Trigonal Ga3Al2PSb4 from first principles

The starting structure is that of GaSb (F-43m), with 2/5 of the Ga replaced by Al and 1/5 of the Sb replaced by P in one ordered arrangement.

How was it computed?
The geometry is from r2SCAN (VASP, 450 eV cutoff) under symmetry constraints. Values from PBEsol (VASP) and the machine-learned potential MACE-MPA-0 follow a separate relaxation.

Computing times, on virtual CPUs of a shared Intel Xeon server
Method | k-points | One run
r2SCAN (VASP) | 8×8×8 | 3.5 min on 6 CPUs
PBEsol (VASP) | 8×8×8 | 3.1 min on 2 CPUs
r2SCAN-L (VASP) | 8×8×8 | 4 min on 4 CPUs
HSE06 (VASP) | 8×8×8 | 2.4 h on 16 CPUs
MACE-MPA-0 | n/a | under 1 s on 1 CPU
One run is the wall time to compute the 10-atom cell from scratch, at fixed geometry with those k-points, plus any analysis of its bands, orbitals and charges, which differs between methods. HSE06 (VASP) takes its exact exchange from every second k-point along each axis.

The formation energy's elemental references include orthorhombic P. The density of states is a broadened average over interpolated bands, and can be 20% or more from the value at the Fermi level itself.

Where are the atoms?
The crystal is trigonal (R3m). Its primitive cell in fractional coordinates:
a, b, c = 4.263, 4.263, 17.589 Å; α, β, γ = 90°, 96.96°, 120°
Al 0.0042 0.0021 0.0063
Al 0.3955 0.1978 0.5933
P 0.5006 0.7503 0.2508
Ga 0.8087 0.4043 0.213
Ga 0.5909 0.7955 0.3864
Ga 0.1998 0.5999 0.7996
Sb 0.7067 0.3534 0.06
Sb 0.2934 0.1467 0.4401
Sb 0.0984 0.5492 0.6475
Sb 0.9019 0.9509 0.8528

What does the calculation predict?
Method | Formation energy (eV/atom) | Volume per atom (Å³) | Bulk modulus (GPa) | Density of states at E_F (states/eV per atom)
r2SCAN | −0.240 | 27.40 | n/a | 0.03
PBEsol | −0.120 | 27.16 | n/a | 0.04
MACE-MPA-0 | −0.175 | 28.10 | 54 | n/a

It has no band gap in r2SCAN, and the states at the Fermi level are mainly Sb p.

What is known of its stability?
At 0 K, MACE-MPA-0 finds no imaginary vibration in a supercell of 40 atoms.